Relaxed structures: PdTeSe

In PdTeSe, every Pd atom was replaced by Mo, Sn or Pt. Each began in the structure of PdTeSe, and the atoms and the lattice relaxed within its symmetry.

PdTeSe (Pmn21), relaxed in r2SCAN (VASP):
{"group": "Pmn2_1", "cell": {"a": 4.004, "b": 5.222, "c": 6.711}, "sites": [["Pd", "2a", 0, 0.2417, 0.003], ["Se", "2a", 0, 0.0507, 0.6163], ["Te", "2a", 0, 0.4519, 0.3812]]}

PdTeSe (Pmn21), relaxed in PBEsol (VASP):
{"group": "Pmn2_1", "cell": {"a": 4.016, "b": 5.215, "c": 6.436}, "sites": [["Pd", "2a", 0, 0.2354, 0.9995], ["Se", "2a", 0, 0.0431, 0.6241], ["Te", "2a", 0, 0.4583, 0.3769]]}

PdTeSe (Pmn21), relaxed in LDA (Quantum ESPRESSO):
{"group": "Pmn2_1", "cell": {"a": 3.995, "b": 5.216, "c": 6.361}, "sites": [["Pd", "2a", 0, 0.2296, 0.9987], ["Se", "2a", 0, 0.0404, 0.6258], ["Te", "2a", 0, 0.4591, 0.376]]}

PdTeSe (Pmn21), relaxed in SCAN+rVV10 (VASP):
{"group": "Pmn2_1", "cell": {"a": 4.007, "b": 5.246, "c": 6.469}, "sites": [["Pd", "2a", 0, 0.2453, 0.0005], ["Se", "2a", 0, 0.0478, 0.622], ["Te", "2a", 0, 0.4561, 0.378]]}

MoTeSe (Pmn21), relaxed in r2SCAN (VASP):
{"group": "Pmn2_1", "cell": {"a": 3.413, "b": 5.772, "c": 6.575}, "sites": [["Mo", "2a", 0, 0.2319, 0.0006], ["Se", "2a", 0, 0.0527, 0.6429], ["Te", "2a", 0, 0.4424, 0.3571]]}

MoTeSe (Pmn21), relaxed in PBEsol (VASP):
{"group": "Pmn2_1", "cell": {"a": 3.333, "b": 5.749, "c": 6.523}, "sites": [["Mo", "2a", 0, 0.2308, 0.9988], ["Se", "2a", 0, 0.056, 0.6441], ["Te", "2a", 0, 0.4387, 0.3577]]}

MoTeSe (Pmn21), relaxed in LDA (Quantum ESPRESSO):
{"group": "Pmn2_1", "cell": {"a": 3.32, "b": 5.726, "c": 6.494}, "sites": [["Mo", "2a", 0, 0.2293, 0.9974], ["Se", "2a", 0, 0.0544, 0.6447], ["Te", "2a", 0, 0.438, 0.3584]]}

MoTeSe (Pmn21), relaxed in SCAN+rVV10 (VASP):
{"group": "Pmn2_1", "cell": {"a": 3.355, "b": 5.738, "c": 6.542}, "sites": [["Mo", "2a", 0, 0.2333, 0.0011], ["Se", "2a", 0, 0.0565, 0.6422], ["Te", "2a", 0, 0.4395, 0.3572]]}

SnTeSe (Pmn21), unstable to distortion according to a learned potential, relaxed in SCAN+rVV10 (VASP):
{"group": "Pmn2_1", "cell": {"a": 4.341, "b": 6.419, "c": 6.665}, "sites": [["Se", "2a", 0, 0.9966, 0.5965], ["Sn", "2a", 0, 0.2711, 0.9775], ["Te", "2a", 0, 0.3632, 0.4264]]}

PtTeSe (Pmn21), relaxed in r2SCAN (VASP):
{"group": "Pmn2_1", "cell": {"a": 4.017, "b": 5.587, "c": 6.267}, "sites": [["Pt", "2a", 0, 0.2401, 0.992], ["Se", "2a", 0, 0.0043, 0.6358], ["Te", "2a", 0, 0.4736, 0.3728]]}

PtTeSe (Pmn21), relaxed in PBEsol (VASP):
{"group": "Pmn2_1", "cell": {"a": 4.019, "b": 5.477, "c": 6.215}, "sites": [["Pt", "2a", 0, 0.2382, 0.9923], ["Se", "2a", 0, 0.0081, 0.6334], ["Te", "2a", 0, 0.47, 0.3748]]}

PtTeSe (Pmn21), relaxed in SCAN+rVV10 (VASP):
{"group": "Pmn2_1", "cell": {"a": 3.99, "b": 5.472, "c": 6.22}, "sites": [["Pt", "2a", 0, 0.2455, 0.9896], ["Se", "2a", 0, 0.9981, 0.6399], ["Te", "2a", 0, 0.4695, 0.3709]]}
